Relaxed structures: In3Ga5As8

In In3Ga5As8, one In atom in 6 (site 1 of 3) was replaced by Cd or Er. All runs used one cell of 32 atoms, in which the atoms and the lattice relaxed.

In3Ga5As8 (Pm), relaxed in HSE06:
{"group": "Pm", "cell": {"a": 7.173, "b": 4.125, "c": 13.701, "beta": 99.78}, "sites": [["As", "1a", 0.0649, 0, 0.1954], ["As", "1a", 0.329, 0, 0.9455], ["As", "1a", 0.5764, 0, 0.6915], ["As", "1a", 0.8216, 0, 0.4327], ["As", "1b", 0.046, 0.5, 0.6799], ["As", "1b", 0.2972, 0.5, 0.4325], ["As", "1b", 0.5652, 0.5, 0.1898], ["As", "1b", 0.799, 0.5, 0.9324], ["Ga", "1a", 0.7511, 0, 0.2502], ["Ga", "1b", 0.2501, 0.5, 0.2502], ["Ga", "1b", 0.5054, 0.5, 0.0043], ["Ga", "1b", 0.75, 0.5, 0.7493], ["Ga", "1b", 0.9952, 0.5, 0.4952], ["In", "1a", 0.2492, 0, 0.7507], ["In", "1a", 0.5005, 0, 0.4984], ["In", "1a", 0.9995, 0, 0.002]]}

Cd substituting for In (site 1 of 3) in In3Ga5As8 (Pm), 1 in 6, relaxed in r2SCAN:
32
Lattice="0 -8.1573 0 -7.1875 -4.0787 -0.0375 2.3251 -4.0787 -13.5103" pbc="T T T"
As -0.18 -12.236 -12.791
As -0.154 -8.157 -12.798
As -3.569 -14.258 -12.606
As -3.569 -10.214 -12.606
In -0.044 -12.236 -10.163
Ga -3.642 -10.188 -10.163
In -0.05 -8.157 -10.191
Ga -3.642 -6.127 -10.163
As -2.53 -12.236 -9.358
As -2.522 -8.157 -9.348
As 1.263 -10.191 -9.183
As 1.263 -6.124 -9.183
In -2.442 -8.157 -6.754
In -2.442 -4.079 -6.752
Ga -5.999 -10.197 -6.732
Ga -5.999 -6.118 -6.732
As -4.897 -12.236 -5.863
As -4.893 -8.157 -5.873
As -1.117 -10.193 -5.848
As -1.117 -6.122 -5.848
Ga -4.819 -12.236 -3.397
Ga -4.844 -8.157 -3.41
Ga -1.216 -6.098 -3.391
Ga -1.216 -2.059 -3.391
As -3.623 -10.192 -2.579
As -0.014 -8.157 -2.642
As -3.623 -6.123 -2.579
As -0.012 -4.079 -2.639
Ga -3.639 -10.222 -0.069
Ga -3.639 -6.093 -0.069
Cd -0.01 -4.079 -0.065
In -0.001 -8.157 -0.033

Cd substituting for In (site 1 of 3) in In3Ga5As8 (Pm), 1 in 6, relaxed in PBEsol:
32
Lattice="0 -8.1338 0 -7.1694 -4.0669 -0.035 2.3237 -4.0669 -13.4734" pbc="T T T"
As -0.171 -12.201 -12.756
As -0.137 -8.134 -12.765
As -3.561 -14.207 -12.576
As -3.561 -10.194 -12.576
In -0.049 -8.134 -10.165
In -0.042 -12.201 -10.138
Ga -3.631 -10.158 -10.138
Ga -3.631 -6.109 -10.138
As -2.52 -12.201 -9.332
As -2.512 -8.134 -9.323
As 1.262 -10.161 -9.16
As 1.262 -6.107 -9.16
Ga -5.982 -10.167 -6.714
In -2.436 -8.134 -6.737
Ga -5.982 -6.1 -6.714
In -2.435 -4.067 -6.734
As -4.878 -8.134 -5.854
As -4.882 -12.201 -5.844
As -1.113 -10.163 -5.83
As -1.113 -6.104 -5.83
Ga -4.829 -8.134 -3.395
Ga -1.214 -6.08 -3.376
Ga -4.804 -4.067 -3.382
Ga -1.214 -2.053 -3.376
As -3.611 -10.162 -2.567
As -0.013 -8.134 -2.633
As -3.611 -6.106 -2.567
As -0.01 -4.067 -2.622
Ga -3.63 -10.194 -0.065
Ga -3.63 -6.074 -0.065
Cd -0.01 -4.067 -0.064
In 0.004 -8.134 -0.03
